Relaxed structures: InAl2N2P

One point defect at a time was put into InAl2N2P: N vacancy (site 3 of 4); P vacancy (next to 4 Al); P interstitial. The perfect cell has 36 atoms. Its lattice was held, and the atoms relaxed.

InAl2N2P (Cm), relaxed in r2SCAN+rVV10:
{"group": "Cm", "cell": {"a": 12.762, "b": 3.477, "c": 8.24, "beta": 103.11}, "sites": [["Al", "2a", 0.0285, 0, 0.608], ["Al", "2a", 0.1146, 0, 0.2662], ["Al", "2a", 0.2475, 0.5, 0.9611], ["Al", "2a", 0.4328, 0, 0.865], ["In", "2a", 0.2804, 0.5, 0.5364], ["In", "2a", 0.3977, 0, 0.2634], ["N", "2a", 0.2612, 0, 0.3812], ["N", "2a", 0.3238, 0, 0.9932], ["N", "2a", 0.4247, 0.5, 0.7414], ["N", "2a", 0.4925, 0.5, 0.3713], ["P", "2a", 0.095, 0.5, 0.0788], ["P", "2a", 0.1413, 0.5, 0.6939]]}

A neutral N vacancy (site 3 of 4) in InAl2N2P (Cm), 36-atom cell, relaxed in r2SCAN:
35
Lattice="1.9693 0 -8.0228 -6.3912 -5.2268 -0.0737 -6.3912 5.2268 -0.0737" pbc="T T T"
N -8.583 -1.803 -8.066
N -8.583 1.803 -8.066
N -2.166 0 -8.017
Al -7.694 0 -7.796
Al -1.229 -1.714 -7.736
Al -1.229 1.714 -7.736
Al -3.835 -3.163 -7.079
Al -3.835 3.163 -7.079
Al -3.819 0 -7.021
N -3.978 -1.613 -5.981
N -3.978 1.613 -5.981
P -6.737 -3.516 -5.664
P -6.737 3.516 -5.664
P -6.963 0 -5.62
Al -5.585 -1.692 -4.947
Al -5.585 1.692 -4.947
Al 0.87 0 -4.711
In -9.207 0 -4.613
In -2.472 -1.742 -4.351
In -2.472 1.742 -4.351
N -8.971 -1.724 -3.218
N -8.971 1.724 -3.218
N -5.567 -1.722 -3.053
N -2.545 0 -3.089
N -5.567 1.722 -3.053
N -11.98 0 -2.984
Al -7.343 -1.694 -2.273
Al -7.343 1.694 -2.273
In -4.523 -3.456 -2.18
In -4.528 0 -2.185
In -4.523 3.456 -2.18
Al -0.944 0 -2.086
P -7.45 -3.44 -0.723
P -7.48 0 -0.714
P -7.45 3.44 -0.723

A neutral N vacancy (site 3 of 4) in InAl2N2P (Cm), 36-atom cell, relaxed in PBEsol:
35
Lattice="1.9678 0 -8.0019 -6.3867 -5.2218 -0.0736 -6.3867 5.2218 -0.0736" pbc="T T T"
N -8.59 -1.792 -8.043
N -2.175 0 -8.002
N -8.59 1.792 -8.043
Al -7.707 0 -7.785
Al -1.25 -1.716 -7.728
Al -1.25 1.716 -7.728
Al -3.851 -3.183 -7.047
Al -3.823 0 -6.997
Al -3.851 3.183 -7.047
N -3.96 -1.619 -5.958
N -3.96 1.619 -5.958
P -6.715 -3.513 -5.666
P -6.715 3.513 -5.666
P -6.949 0 -5.611
Al -5.568 -1.691 -4.926
Al -5.568 1.691 -4.926
Al 0.898 0 -4.71
In -9.181 0 -4.589
In -2.451 -1.739 -4.343
In -2.451 1.739 -4.343
N -8.973 -1.725 -3.213
N -8.973 1.725 -3.213
N -2.551 0 -3.09
N -5.558 -1.721 -3.033
N -11.963 0 -2.977
N -5.558 1.721 -3.033
Al -7.338 -1.689 -2.268
Al -7.338 1.689 -2.268
In -4.523 -3.453 -2.171
In -4.523 0 -2.18
In -4.523 3.453 -2.171
Al -0.944 0 -2.091
P -7.457 -3.438 -0.722
P -7.485 0 -0.7
P -7.457 3.438 -0.722

A neutral N vacancy (site 3 of 4) in InAl2N2P (Cm), 36-atom cell, relaxed in r2SCAN+rVV10:
35
Lattice="1.9636 0 -8.0022 -6.3807 -5.2159 -0.0755 -6.3807 5.2159 -0.0755" pbc="T T T"
N -8.57 -1.795 -8.049
N -2.164 0 -8
N -8.57 1.795 -8.049
Al -7.683 0 -7.783
Al -1.232 -1.713 -7.722
Al -1.232 1.713 -7.722
Al -3.83 -3.171 -7.047
Al -3.814 0 -7.004
Al -3.83 3.171 -7.047
N -3.971 -1.609 -5.965
N -3.971 1.609 -5.965
P -6.733 -3.506 -5.654
P -6.733 3.506 -5.654
P -6.953 0 -5.609
Al -5.576 -1.689 -4.936
Al -5.576 1.689 -4.936
Al 0.87 0 -4.714
In -9.193 0 -4.611
In -2.474 -1.74 -4.339
In -2.474 1.74 -4.339
N -8.961 -1.716 -3.211
N -8.961 1.716 -3.211
N -2.545 0 -3.081
N -5.556 -1.719 -3.046
N -11.956 0 -2.991
N -5.556 1.719 -3.046
Al -7.331 -1.69 -2.271
Al -7.331 1.69 -2.271
In -4.52 -3.45 -2.173
In -4.523 0 -2.179
In -4.52 3.45 -2.173
Al -0.941 0 -2.087
P -7.434 -3.435 -0.722
P -7.465 0 -0.712
P -7.434 3.435 -0.722

A neutral P vacancy (next to 4 Al) in InAl2N2P (Cm), 36-atom cell, spin-polarized, relaxed in r2SCAN:
35
Lattice="1.9693 0 -8.0228 -6.3912 -5.2268 -0.0737 -6.3912 5.2268 -0.0737" pbc="T T T"
N -8.637 -1.778 -8.105
N -8.637 1.778 -8.105
Al -7.734 0 -8.012
N -2.216 0 -7.985
Al -1.293 -1.776 -7.744
Al -1.293 1.776 -7.744
Al -3.865 -3.462 -7.009
Al -3.865 3.462 -7.009
Al -3.632 0 -6.749
N -10.394 0 -6.115
N -3.935 -1.723 -5.957
N -3.935 1.723 -5.957
P -6.734 0 -5.887
P -6.833 -3.477 -5.666
P -6.833 3.477 -5.666
Al -5.561 -1.728 -4.949
Al 0.814 0 -4.874
Al -5.561 1.728 -4.949
In -8.848 0 -4.564
In -2.468 -1.764 -4.248
In -2.468 1.764 -4.248
N -8.961 -1.664 -3.207
N -8.961 1.664 -3.207
N -5.565 -1.731 -3.058
N -12.015 0 -3.116
N -5.565 1.731 -3.058
N -2.581 0 -3.029
In -4.563 -3.502 -2.213
Al -7.346 -1.42 -2.195
In -4.592 0 -2.163
Al -7.346 1.42 -2.195
In -4.563 3.502 -2.213
Al -0.946 0 -2.076
P -7.48 -3.314 -0.738
P -7.48 3.314 -0.738

A neutral P vacancy (next to 4 Al) in InAl2N2P (Cm), 36-atom cell, spin-polarized, relaxed in PBEsol (doubtful):
35
Lattice="1.9678 0 -8.0019 -6.3867 -5.2218 -0.0736 -6.3867 5.2218 -0.0736" pbc="T T T"
N -8.591 -1.727 -8.112
N -8.591 1.727 -8.112
Al -7.643 0 -7.985
N -2.228 0 -7.975
Al -1.296 -1.777 -7.75
Al -1.296 1.777 -7.75
Al -3.831 -3.483 -6.982
Al -3.831 3.483 -6.982
Al -3.654 0 -6.737
N -10.362 0 -6.088
N -3.918 -1.739 -5.944
P -6.715 0 -5.861
N -3.918 1.739 -5.944
P -6.823 -3.472 -5.669
P -6.823 3.472 -5.669
Al -5.549 -1.73 -4.926
Al 0.825 0 -4.863
Al -5.549 1.73 -4.926
In -8.827 0 -4.528
In -2.454 -1.767 -4.243
In -2.454 1.767 -4.243
N -8.998 -1.668 -3.185
N -8.998 1.668 -3.185
N -12.005 0 -3.108
N -5.616 -1.69 -3.025
N -2.575 0 -3.035
N -5.616 1.69 -3.025
In -4.611 -3.467 -2.22
Al -7.392 -1.431 -2.17
In -4.558 0 -2.169
Al -7.392 1.431 -2.17
In -4.611 3.467 -2.22
Al -0.943 0 -2.076
P -7.457 -3.326 -0.722
P -7.457 3.326 -0.722

A neutral P vacancy (next to 4 Al) in InAl2N2P (Cm), 36-atom cell, spin-polarized, relaxed in r2SCAN+rVV10:
35
Lattice="1.9636 0 -8.0022 -6.3807 -5.2159 -0.0755 -6.3807 5.2159 -0.0755" pbc="T T T"
N -8.623 -1.772 -8.089
N -8.623 1.772 -8.089
Al -7.714 0 -8.006
N -2.218 0 -7.967
Al -1.297 -1.77 -7.726
Al -1.297 1.77 -7.726
Al -3.858 -3.456 -6.99
Al -3.858 3.456 -6.99
Al -3.642 0 -6.74
N -10.376 0 -6.103
N -3.928 -1.722 -5.944
P -6.72 0 -5.883
N -3.928 1.722 -5.944
P -6.825 -3.471 -5.654
P -6.825 3.471 -5.654
Al -5.553 -1.725 -4.939
Al 0.813 0 -4.861
Al -5.553 1.725 -4.939
In -8.831 0 -4.557
In -2.467 -1.76 -4.237
In -2.467 1.76 -4.237
N -8.948 -1.659 -3.199
N -8.948 1.659 -3.199
N -5.559 -1.727 -3.051
N -11.996 0 -3.112
N -5.559 1.727 -3.051
N -2.58 0 -3.019
In -4.558 -3.495 -2.208
Al -7.335 -1.417 -2.188
In -4.586 0 -2.158
Al -7.335 1.417 -2.188
In -4.558 3.495 -2.208
Al -0.945 0 -2.071
P -7.467 -3.307 -0.735
P -7.467 3.307 -0.735

A neutral P interstitial in InAl2N2P (Cm), 36-atom cell, relaxed in r2SCAN:
37
Lattice="1.9693 0 -8.0228 -6.3912 -5.2268 -0.0737 -6.3912 5.2268 -0.0737" pbc="T T T"
N -8.902 -1.17 -8.062
N -8.602 1.761 -8.067
N -2.261 -0.349 -8.036
Al -7.616 0.211 -7.804
Al -1.295 -1.918 -7.716
Al -0.888 0.82 -7.741
Al -3.816 -3.483 -6.952
Al -3.847 -0.033 -7.007
Al -3.983 3.599 -6.938
N -3.993 -1.747 -5.979
N -10.424 0.075 -5.997
N -3.987 1.768 -6.04
P -6.838 -3.492 -5.721
P -6.812 0.005 -5.662
P -6.84 3.502 -5.639
Al -5.556 1.749 -4.965
Al -5.572 -1.756 -4.949
Al 0.804 0.036 -4.82
In -8.904 0.056 -4.435
In -2.528 1.751 -4.404
In -2.556 -1.721 -4.322
N -8.92 -1.719 -3.26
N -5.584 -1.749 -3.06
N -11.941 -0.033 -3.113
N -2.58 0.041 -3.092
N -8.993 1.767 -3.147
N -5.578 1.762 -3.071
In -4.51 3.466 -2.255
Al -7.348 -1.719 -2.209
In -4.593 0.016 -2.175
Al -0.911 -0.026 -2.179
Al -7.327 1.787 -2.238
In -4.605 -3.491 -2.149
P -7.257 -3.534 -0.754
P -7.409 0.072 -0.744
P -7.531 3.509 -0.692
P -9.525 -2.239 -0.197

A neutral P interstitial in InAl2N2P (Cm), 36-atom cell, relaxed in PBEsol:
37
Lattice="1.9678 0 -8.0019 -6.3867 -5.2218 -0.0736 -6.3867 5.2218 -0.0736" pbc="T T T"
N -8.831 -1.329 -8.086
N -8.615 1.692 -8.055
P -7.423 -2.358 -7.939
Al -0.739 0.592 -7.858
Al -7.628 0.154 -7.788
Al -1.356 -1.971 -7.695
Al -3.837 -0.026 -6.979
Al -3.807 -3.485 -6.909
Al -3.965 3.572 -6.912
N -3.97 -1.744 -5.965
N -10.39 0.062 -5.996
N -3.988 1.77 -6.021
P -6.859 -3.42 -5.846
P -6.839 3.52 -5.654
P -6.827 0.007 -5.629
Al -5.552 -1.753 -4.939
Al 0.793 0.079 -4.864
Al -5.558 1.765 -4.934
In -8.916 0.054 -4.372
In -2.51 1.784 -4.4
In -2.541 -1.694 -4.303
N -8.961 -1.727 -3.171
N -11.95 0.01 -3.152
N -5.588 -1.733 -3.062
N -2.589 0.083 -3.085
N -9.009 1.795 -3.127
N -5.6 1.799 -3.027
In -4.618 -3.47 -2.154
Al -7.33 -1.679 -2.219
In -4.613 0.029 -2.196
Al -0.906 0.024 -2.219
Al -7.355 1.831 -2.212
In -4.556 3.507 -2.214
P -7.186 -3.475 -0.763
P -7.434 0.093 -0.719
P -7.569 3.602 -0.648
N -4.262 -0.381 -0.054

A neutral P interstitial in InAl2N2P (Cm), 36-atom cell, relaxed in r2SCAN+rVV10:
37
Lattice="1.9636 0 -8.0022 -6.3807 -5.2159 -0.0755 -6.3807 5.2159 -0.0755" pbc="T T T"
N -8.886 -1.184 -8.042
N -2.265 -0.357 -8.022
N -8.591 1.745 -8.049
Al -7.606 0.199 -7.788
Al -1.302 -1.924 -7.695
Al -0.867 0.785 -7.739
Al -3.841 -0.031 -6.99
Al -3.812 -3.477 -6.932
Al -3.979 3.587 -6.916
N -3.986 -1.743 -5.967
N -10.409 0.075 -5.985
N -3.983 1.764 -6.027
P -6.833 -3.478 -5.73
P -6.805 0.006 -5.647
P -6.835 3.499 -5.625
Al -5.549 1.748 -4.952
Al -5.565 -1.753 -4.941
Al 0.798 0.044 -4.81
In -8.896 0.06 -4.424
In -2.523 1.752 -4.396
In -2.559 -1.712 -4.307
N -8.908 -1.712 -3.252
N -5.572 -1.743 -3.058
N -11.919 -0.033 -3.11
N -2.579 0.049 -3.082
N -8.984 1.768 -3.137
N -5.572 1.764 -3.063
Al -7.332 -1.708 -2.213
In -4.59 0.021 -2.17
Al -0.907 -0.021 -2.179
Al -7.318 1.792 -2.235
In -4.501 3.46 -2.244
In -4.601 -3.482 -2.141
P -7.235 -3.517 -0.758
P -7.397 0.076 -0.743
P -7.524 3.513 -0.684
P -9.501 -2.254 -0.192
